Computed properties of Mg4Pt2GaGe (P-6m2)

The starting structure is a calculated one from the Open Quantum Materials Database.

We optimised the atoms and lattice with plane-wave r2SCAN in our DFT code, keeping the symmetry. For comparison we relaxed it with PBEsol (our DFT code) and the machine-learned potential SevenNet-0.

Computing times, on virtual CPUs of a shared AMD EPYC server
Method | k-points | One run
r2SCAN (our DFT code) | 10×10×4 | 81 s on 1 CPU
r2SCAN (VASP) | 10×10×4 | not given
PBEsol (our DFT code) | 10×10×4 | 58 s on 1 CPU
rMS-RPBEl (VASP) | 10×10×4 | not given
r2SCAN+rVV10 (our DFT code) | 10×10×4 | 35 s on 1 CPU
HSE06 (our DFT code) | 10×10×4 | 93 s on 8 CPUs
SevenNet-0 | n/a | under 1 s on 1 CPU
One run is the wall time to compute the 8-atom cell from scratch, at fixed geometry with those k-points, plus any analysis of its bands, orbitals and charges, which differs between methods.

The density of states is a broadened average over interpolated bands, and can be 20% or more from the value at the Fermi level itself.

{"space_group": "P-6m2 (No. 187)", "abc_angstrom": [4.368, 4.368, 8.543], "angles": [90, 90, 120], "sites": [["Mg", "2i", 0.6667, 0.3333, 0.3301], ["Mg", "2g", 0, 0, 0.1639], ["Ga", "1c", 0.3333, 0.6667, 0], ["Ge", "1d", 0.3333, 0.6667, 0.5], ["Pt", "1e", 0.6667, 0.3333, 0], ["Pt", "1b", 0, 0, 0.5]]}

Formation energy (eV/atom): r2SCAN gives −0.672, PBEsol gives −0.632, SevenNet-0 gives −0.606
Volume per atom (Å³): r2SCAN gives 17.65, PBEsol gives 17.54, SevenNet-0 gives 18.05
Bulk modulus (GPa): PBEsol gives 97, SevenNet-0 gives 92
Density of states at E_F (states/eV per atom): r2SCAN gives 0.15, PBEsol gives 0.17
Shear modulus (GPa): PBEsol gives 58, SevenNet-0 gives 26
Debye temperature from elasticity (K): PBEsol gives 356, SevenNet-0 gives 242
Highest phonon at Γ (cm⁻¹): PBEsol gives 329, SevenNet-0 gives 278

It has no band gap in r2SCAN. It has none in HSE06 either.

At 0 K, PBEsol finds no imaginary vibration at the zone centre, though SevenNet-0 finds it unstable, with imaginary vibration in a supercell of 32 atoms (down to 34i cm⁻¹).